Relaxed structures: HfV2O7

In HfV2O7, one V atom in 8 was replaced by Cd, Pb or Bi. All runs used one cell of 40 atoms, in which the atoms and the lattice relaxed.

HfV2O7 (Pa-3), relaxed in PBEsol (our DFT code):
{"group": "Pa-3", "cell": {"a": 8.879}, "sites": [["Hf", "4a", 0, 0, 0], ["O", "4b", 0, 0, 0.5], ["O", "24d", 0.0634, 0.7042, 0.4097], ["V", "8c", 0.1143, 0.6143, 0.8857]]}

HfV2O7 (Pa-3), relaxed in r2SCAN-L (VASP):
{"group": "Pa-3", "cell": {"a": 8.883}, "sites": [["Hf", "4a", 0, 0, 0], ["O", "4b", 0, 0, 0.5], ["O", "24d", 0.0632, 0.7027, 0.4073], ["V", "8c", 0.115, 0.615, 0.885]]}

Cd substituting for V in HfV2O7 (Pa-3), 1 in 8, spin-polarized, relaxed in PBEsol (our DFT code):
40
Lattice="8.923 -0.108 -0.0879 -0.1079 8.9492 -0.0621 -0.0878 -0.0621 8.9398" pbc="T T T"
O 0.287 4.53 0.013
Hf 0.091 0.071 0.059
O 4.535 -0.013 0.268
O 6.483 3.776 0.312
O 7.085 8.147 0.518
O 8.455 1.829 0.669
O 5.076 6.25 0.706
V 8.045 3.461 0.831
O 3.57 3.546 1.111
V 5.514 7.849 1.069
O 0.687 8.493 1.87
O 8.102 3.914 2.472
O 5.371 8.113 2.723
Cd 2.965 2.95 2.999
O 3.522 1.036 3.527
V 0.791 8.088 3.507
O 1.122 3.707 3.564
O 0.196 6.551 3.812
O 2.416 8.091 4.014
O 4.119 4.13 4.353
O 0.009 0.345 4.498
Hf 8.592 4.532 4.452
O 6.694 5.134 4.502
Hf 4.418 8.64 4.53
O 6.248 0.656 5.098
V 5.121 5.144 5.181
O 4.533 6.756 5.151
O 8.072 2.719 5.381
V 7.84 1.059 5.52
O 0.613 5.159 6.269
O 3.806 0.301 6.48
O 5.241 4.654 6.817
O 8.17 0.501 7.084
V 1.045 5.56 7.859
V 3.504 0.848 8.04
O 3.981 2.483 8.099
O 2.706 5.382 8.073
O 0.526 7.133 8.2
O 1.869 0.716 8.446
Hf 4.512 4.471 8.661

Pb substituting for V in HfV2O7 (Pa-3), 1 in 8, spin-polarized, relaxed in PBEsol (our DFT code):
{"group": "R3", "cell": {"a": 12.664, "c": 15.441}, "sites": [["Hf", "3a", 0, 0, 0.0055], ["Hf", "9b", 0.17, 0.3429, 0.3303], ["O", "3a", 0, 0, 0.5069], ["O", "9b", 0.0031, 0.6468, 0.0602], ["O", "9b", 0.0091, 0.8691, 0.0803], ["O", "9b", 0.0245, 0.5849, 0.8796], ["O", "9b", 0.0331, 0.3589, 0.2656], ["O", "9b", 0.0439, 0.1706, 0.3434], ["O", "9b", 0.1239, 0.3852, 0.4492], ["O", "9b", 0.1388, 0.0092, 0.9296], ["O", "9b", 0.1416, 0.1009, 0.6523], ["O", "9b", 0.1663, 0.8318, 0.84], ["Pb", "3a", 0, 0, 0.3726], ["V", "3a", 0, 0, 0.6161], ["V", "9b", 0.0139, 0.2537, 0.8727], ["V", "9b", 0.0886, 0.683, 0.7964]]}

Pb substituting for V in HfV2O7 (Pa-3), 1 in 8, spin-polarized, relaxed in r2SCAN (our DFT code):
{"group": "R3", "cell": {"a": 12.632, "c": 15.471}, "sites": [["Hf", "3a", 0, 0, 0.0054], ["Hf", "9b", 0.1703, 0.3424, 0.3302], ["O", "3a", 0, 0, 0.5074], ["O", "9b", 0.0053, 0.6489, 0.0598], ["O", "9b", 0.0109, 0.8704, 0.081], ["O", "9b", 0.0241, 0.5851, 0.8797], ["O", "9b", 0.0343, 0.3613, 0.2655], ["O", "9b", 0.0411, 0.1697, 0.3428], ["O", "9b", 0.1241, 0.3841, 0.4493], ["O", "9b", 0.1397, 0.0106, 0.9291], ["O", "9b", 0.1412, 0.1026, 0.6531], ["O", "9b", 0.167, 0.8323, 0.8396], ["Pb", "3a", 0, 0, 0.3735], ["V", "3a", 0, 0, 0.6167], ["V", "9b", 0.0129, 0.2535, 0.8726], ["V", "9b", 0.0885, 0.6825, 0.7964]]}

Pb substituting for V in HfV2O7 (Pa-3), 1 in 8, spin-polarized, relaxed in HSEsol (our DFT code):
{"group": "R3", "cell": {"a": 12.56, "c": 15.342}, "sites": [["Hf", "3a", 0, 0, 0.0028], ["Hf", "9b", 0.1703, 0.8282, 0.3308], ["O", "3a", 0, 0, 0.509], ["O", "9b", 0.0054, 0.6493, 0.0612], ["O", "9b", 0.009, 0.8691, 0.0789], ["O", "9b", 0.03, 0.5886, 0.8804], ["O", "9b", 0.0316, 0.3562, 0.2671], ["O", "9b", 0.0397, 0.1675, 0.3429], ["O", "9b", 0.1195, 0.377, 0.4507], ["O", "9b", 0.1401, 0.0099, 0.9267], ["O", "9b", 0.1418, 0.098, 0.654], ["O", "9b", 0.1663, 0.3346, 0.8369], ["Pb", "3a", 0, 0, 0.3769], ["V", "3a", 0, 0, 0.6183], ["V", "9b", 0.0132, 0.255, 0.8721], ["V", "9b", 0.0905, 0.6836, 0.7958]]}

Pb substituting for V in HfV2O7 (Pa-3), 1 in 8, spin-polarized, relaxed in HSE06 (our DFT code):
{"group": "R3", "cell": {"a": 12.646, "c": 15.44}, "sites": [["Hf", "3a", 0, 0, 0.0039], ["Hf", "9b", 0.17, 0.8283, 0.3307], ["O", "3a", 0, 0, 0.5085], ["O", "9b", 0.0045, 0.6492, 0.0608], ["O", "9b", 0.0086, 0.8687, 0.0797], ["O", "9b", 0.0289, 0.5888, 0.8801], ["O", "9b", 0.0308, 0.3553, 0.2664], ["O", "9b", 0.0415, 0.1682, 0.3435], ["O", "9b", 0.1209, 0.3791, 0.4509], ["O", "9b", 0.1396, 0.0089, 0.9277], ["O", "9b", 0.142, 0.0965, 0.653], ["O", "9b", 0.1665, 0.3339, 0.8371], ["Pb", "3a", 0, 0, 0.3762], ["V", "3a", 0, 0, 0.6174], ["V", "9b", 0.0138, 0.2544, 0.8722], ["V", "9b", 0.0901, 0.6836, 0.7959]]}

Bi substituting for V in HfV2O7 (Pa-3), 1 in 8, relaxed in PBEsol (our DFT code):
{"group": "R3", "cell": {"a": 12.576, "c": 15.479}, "sites": [["Bi", "3a", 0, 0, 0.3739], ["Hf", "3a", 0, 0, 0.0051], ["Hf", "9b", 0.169, 0.3407, 0.3321], ["O", "3a", 0, 0, 0.5043], ["O", "9b", 0.0022, 0.5032, 0.503], ["O", "9b", 0.0111, 0.8698, 0.0805], ["O", "9b", 0.0122, 0.6495, 0.0611], ["O", "9b", 0.0277, 0.5868, 0.8822], ["O", "9b", 0.0288, 0.1628, 0.3405], ["O", "9b", 0.031, 0.3541, 0.2675], ["O", "9b", 0.122, 0.3793, 0.4507], ["O", "9b", 0.1395, 0.011, 0.9287], ["O", "9b", 0.1428, 0.0977, 0.6517], ["V", "3a", 0, 0, 0.6158], ["V", "9b", 0.0136, 0.2538, 0.8724], ["V", "9b", 0.0867, 0.6808, 0.7966]]}

Bi substituting for V in HfV2O7 (Pa-3), 1 in 8, relaxed in r2SCAN (our DFT code):
{"group": "R3", "cell": {"a": 12.553, "c": 15.498}, "sites": [["Bi", "3a", 0, 0, 0.3748], ["Hf", "3a", 0, 0, 0.0052], ["Hf", "9b", 0.1696, 0.3418, 0.3316], ["O", "3a", 0, 0, 0.5044], ["O", "9b", 0.0013, 0.5026, 0.504], ["O", "9b", 0.0126, 0.6506, 0.0606], ["O", "9b", 0.0128, 0.871, 0.0812], ["O", "9b", 0.0257, 0.5854, 0.8815], ["O", "9b", 0.0307, 0.1627, 0.3406], ["O", "9b", 0.0326, 0.3574, 0.2672], ["O", "9b", 0.1222, 0.3802, 0.4502], ["O", "9b", 0.1404, 0.0125, 0.9284], ["O", "9b", 0.1415, 0.1019, 0.6522], ["V", "3a", 0, 0, 0.6163], ["V", "9b", 0.0129, 0.2536, 0.8724], ["V", "9b", 0.0865, 0.6802, 0.7966]]}

Bi substituting for V in HfV2O7 (Pa-3), 1 in 8, relaxed in r2SCAN-L (VASP):
{"group": "R3", "cell": {"a": 12.532, "c": 15.538}, "sites": [["Bi", "3a", 0, 0, 0.3741], ["Hf", "3a", 0, 0, 0.0053], ["Hf", "9b", 0.1691, 0.3412, 0.332], ["O", "3a", 0, 0, 0.5047], ["O", "9b", 0.0019, 0.5039, 0.5035], ["O", "9b", 0.0145, 0.8723, 0.081], ["O", "9b", 0.0152, 0.6984, 0.3936], ["O", "9b", 0.0251, 0.584, 0.8821], ["O", "9b", 0.0267, 0.1629, 0.3393], ["O", "9b", 0.0335, 0.3584, 0.2677], ["O", "9b", 0.1221, 0.3794, 0.4499], ["O", "9b", 0.1402, 0.0135, 0.9286], ["O", "9b", 0.1424, 0.1033, 0.653], ["V", "3a", 0, 0, 0.6167], ["V", "9b", 0.0129, 0.2536, 0.8724], ["V", "9b", 0.0852, 0.6785, 0.7965]]}

Bi substituting for V in HfV2O7 (Pa-3), 1 in 8, relaxed in HSEsol (our DFT code):
{"group": "R3", "cell": {"a": 12.503, "c": 15.353}, "sites": [["Bi", "3a", 0, 0, 0.3757], ["Hf", "3a", 0, 0, 0.0047], ["Hf", "9b", 0.1696, 0.3418, 0.3315], ["O", "3a", 0, 0, 0.5043], ["O", "9b", 0.0006, 0.5019, 0.5043], ["O", "9b", 0.0088, 0.649, 0.0612], ["O", "9b", 0.0106, 0.8691, 0.0806], ["O", "9b", 0.027, 0.5864, 0.8809], ["O", "9b", 0.031, 0.355, 0.2668], ["O", "9b", 0.0354, 0.1627, 0.3423], ["O", "9b", 0.1215, 0.3809, 0.4503], ["O", "9b", 0.14, 0.0105, 0.9281], ["O", "9b", 0.1412, 0.099, 0.6514], ["V", "3a", 0, 0, 0.6161], ["V", "9b", 0.0138, 0.2542, 0.8723], ["V", "9b", 0.0875, 0.6815, 0.7966]]}

Bi substituting for V in HfV2O7 (Pa-3), 1 in 8, relaxed in HSE06 (our DFT code):
{"group": "R3", "cell": {"a": 12.586, "c": 15.436}, "sites": [["Bi", "3a", 0, 0, 0.3759], ["Hf", "3a", 0, 0, 0.0045], ["Hf", "9b", 0.1696, 0.3417, 0.3316], ["O", "3a", 0, 0, 0.5044], ["O", "9b", 0.0005, 0.5018, 0.5043], ["O", "9b", 0.008, 0.6488, 0.0615], ["O", "9b", 0.01, 0.8686, 0.0805], ["O", "9b", 0.0276, 0.5868, 0.8809], ["O", "9b", 0.0304, 0.3542, 0.2667], ["O", "9b", 0.036, 0.1625, 0.3426], ["O", "9b", 0.121, 0.3806, 0.4503], ["O", "9b", 0.1399, 0.01, 0.9279], ["O", "9b", 0.1413, 0.0979, 0.6511], ["V", "3a", 0, 0, 0.6161], ["V", "9b", 0.0139, 0.2543, 0.8722], ["V", "9b", 0.0878, 0.6817, 0.7966]]}
